Crystal record: La2AgAs (Cmcm)

The starting structure is a calculated one from the Open Quantum Materials Database.

We optimised the atoms and lattice with plane-wave r2SCAN in VASP, keeping the symmetry. We then ran the hybrid HSE06 (VASP) on the result. For comparison we relaxed it with PBEsol (VASP) and the machine-learned potential PET-MAD-S 1.6.

Computing times, on virtual CPUs of a shared Intel Xeon server
Method | k-points | One run
r2SCAN (VASP) | 9×7×9 | 13 min on 16 CPUs
PBEsol (VASP) | 9×7×9 | 2.4 min on 6 CPUs
MVS (VASP) | 9×7×9 | 4.3 min on 8 CPUs
HSE06 (VASP) | 8×6×8 | 78 min on 16 CPUs
PET-MAD-S 1.6 | n/a | under 1 s on 1 CPU
One run is the wall time to compute the 8-atom cell from scratch, at fixed geometry with those k-points, plus any analysis of its bands, orbitals and charges, which differs between methods. HSE06 (VASP) takes its exact exchange from every second k-point along each axis.

HSE06 tends to make a metal's bands too wide and its moments too large, so a GGA is often nearer to measurement. The density of states is a broadened average over interpolated bands, and can be 20% or more from the value at the Fermi level itself.

Property | Method and value
Formation energy (eV/atom) | r2SCAN gives −0.958, PBEsol gives −0.777, PET-MAD-S 1.6 gives −0.923
Volume per atom (Å³) | r2SCAN gives 30.27, PBEsol gives 28.95, PET-MAD-S 1.6 gives 30.16
Density of states at E_F (states/eV per atom) | r2SCAN gives 0.66, HSE06 gives 0.48, PBEsol gives 0.68

It has no band gap in r2SCAN. It has none in HSE06 either. r2SCAN in the program GPAW has no result, as it didn't converge within the allowed steps. r2SCAN-L in the program VASP has no result, as it failed a test of convergence.

At 0 K, PET-MAD-S 1.6 finds almost no stiffness against one strain.

Orthorhombic, Cmcm (No. 63), with a = 4.201 Å, b = 19.481 Å, c = 5.918 Å
As 4c (0, 0.3099, 1/4)
Ag 4c (0, 0.5386, 1/4)
La 4c (0, 0.0784, 3/4), 4c (0, 0.6980, 1/4)